Relaxed structures: BaGa5

Films of BaGa5 were cut with (10-10) or (11-20) faces. Each has the bulk's composition, and bare surfaces. The in-plane lattice was held at the bulk's, and all atoms relaxed.

BaGa5 (P6/mmm), relaxed in r2SCAN:
{"group": "P6/mmm", "cell": {"a": 4.578, "c": 7.412}, "sites": [["Ba", "1a", 0, 0, 0], ["Ga", "1b", 0, 0, 0.5], ["Ga", "4h", "1/3", "2/3", 0.3141]]}

The (10-10) surface of BaGa5 (P6/mmm), 7.9 Å film, relaxed in r2SCAN:
12
Lattice="4.5766 0 0 0 7.4141 0 0 0 19.5758" pbc="T T F"
Ga 0 2.451 6.606
Ga 0 4.963 6.606
Ba 2.288 0 7.648
Ga 2.288 3.707 7.826
Ga 0 2.33 9.203
Ga 0 5.084 9.203
Ga 2.288 2.33 10.372
Ga 2.288 5.084 10.372
Ga 0 3.707 11.75
Ba 0 0 11.928
Ga 2.288 2.451 12.969
Ga 2.288 4.963 12.969

The (10-10) surface of BaGa5 (P6/mmm), 7.9 Å film, relaxed in PBEsol:
12
Lattice="4.5553 0 0 0 7.2429 0 0 0 19.5758" pbc="T T F"
Ga 0 2.358 6.603
Ga 0 4.885 6.603
Ba 2.278 0 7.697
Ga 2.278 3.621 7.831
Ga 0 2.252 9.198
Ga 0 4.991 9.198
Ga 2.278 2.252 10.377
Ga 2.278 4.991 10.377
Ga 0 3.621 11.745
Ba 0 0 11.879
Ga 2.278 2.358 12.972
Ga 2.278 4.885 12.972

The (11-20) surface of BaGa5 (P6/mmm), 9.1 Å film, relaxed in r2SCAN:
24
Lattice="7.4141 0 0 0 7.9269 0 0 0 19.8338" pbc="T T F"
Ba 0 3.963 6.476
Ga 2.408 1.333 6.573
Ga 5.006 1.333 6.573
Ga 2.408 6.594 6.573
Ga 5.006 6.594 6.573
Ga 3.707 3.963 6.668
Ba 0 0 8.716
Ga 3.707 0 8.815
Ga 2.293 2.655 8.824
Ga 5.121 2.655 8.824
Ga 2.293 5.272 8.824
Ga 5.121 5.272 8.824
Ga 2.293 1.308 11.009
Ga 5.121 1.308 11.009
Ga 3.707 3.963 11.019
Ga 2.293 6.619 11.009
Ga 5.121 6.619 11.009
Ba 0 3.963 11.118
Ga 3.707 0 13.165
Ga 2.408 2.63 13.26
Ga 5.006 2.63 13.26
Ga 2.408 5.297 13.26
Ga 5.006 5.297 13.26
Ba 0 0 13.357

The (11-20) surface of BaGa5 (P6/mmm), 9.1 Å film, relaxed in PBEsol:
24
Lattice="7.2429 0 0 0 7.8901 0 0 0 19.8338" pbc="T T F"
Ba 0 3.945 6.508
Ga 2.318 1.327 6.576
Ga 4.925 1.327 6.576
Ga 2.318 6.563 6.576
Ga 4.925 6.563 6.576
Ga 3.621 3.945 6.671
Ba 0 0 8.736
Ga 3.621 0 8.828
Ga 2.212 2.641 8.825
Ga 5.031 2.641 8.825
Ga 2.212 5.25 8.825
Ga 5.031 5.25 8.825
Ga 2.212 1.305 11.009
Ga 5.031 1.305 11.009
Ga 3.621 3.945 11.005
Ga 2.212 6.586 11.009
Ga 5.031 6.586 11.009
Ba 0 3.945 11.097
Ga 3.621 0 13.162
Ba 0 0 13.326
Ga 2.318 2.618 13.258
Ga 4.925 2.618 13.258
Ga 2.318 5.272 13.258
Ga 4.925 5.272 13.258
